Relaxed structures: PtNi2Cu4

A uniaxial stress strained PtNi2Cu4 along [0001]. Positive strain is tensile. The atoms and the rest of the lattice relaxed, so that the only stress is the imposed one.

PtNi2Cu4 (R3m), -1% uniaxial strain along [0001], relaxed in PBE (VASP):
{"group": "R3m", "cell": {"a": 2.621, "c": 43.418}, "sites": [["Cu", "3a", 0, 0, 0.1401], ["Cu", "3a", 0, 0, 0.2899], ["Cu", "3a", 0, 0, 0.7149], ["Cu", "3a", 0, 0, 0.8536], ["Ni", "3a", 0, 0, 0.0023], ["Ni", "3a", 0, 0, 0.4276], ["Pt", "3a", 0, 0, 0.5717]]}

PtNi2Cu4 (R3m), +1% uniaxial strain along [0001], relaxed in PBE (VASP):
{"group": "R3m", "cell": {"a": 2.609, "c": 44.295}, "sites": [["Cu", "3a", 0, 0, 0.1401], ["Cu", "3a", 0, 0, 0.2899], ["Cu", "3a", 0, 0, 0.7148], ["Cu", "3a", 0, 0, 0.8537], ["Ni", "3a", 0, 0, 0.0022], ["Ni", "3a", 0, 0, 0.4276], ["Pt", "3a", 0, 0, 0.5717]]}

PtNi2Cu4 (R3m), +2% uniaxial strain along [0001], relaxed in PBE (VASP):
{"group": "R3m", "cell": {"a": 2.604, "c": 44.733}, "sites": [["Cu", "3a", 0, 0, 0.14], ["Cu", "3a", 0, 0, 0.2899], ["Cu", "3a", 0, 0, 0.7148], ["Cu", "3a", 0, 0, 0.8537], ["Ni", "3a", 0, 0, 0.0022], ["Ni", "3a", 0, 0, 0.4275], ["Pt", "3a", 0, 0, 0.5718]]}

PtNi2Cu4 (R3m), +2% uniaxial strain along [0001], other dimensions held, relaxed in PBE (VASP):
{"group": "R3m", "cell": {"a": 2.615, "c": 44.733}, "sites": [["Cu", "3a", 0, 0, 0.1462], ["Cu", "3a", 0, 0, 0.2852], ["Cu", "3a", 0, 0, 0.7101], ["Cu", "3a", 0, 0, 0.86], ["Ni", "3a", 0, 0, 0.5725], ["Ni", "3a", 0, 0, 0.9978], ["Pt", "3a", 0, 0, 0.4282]]}
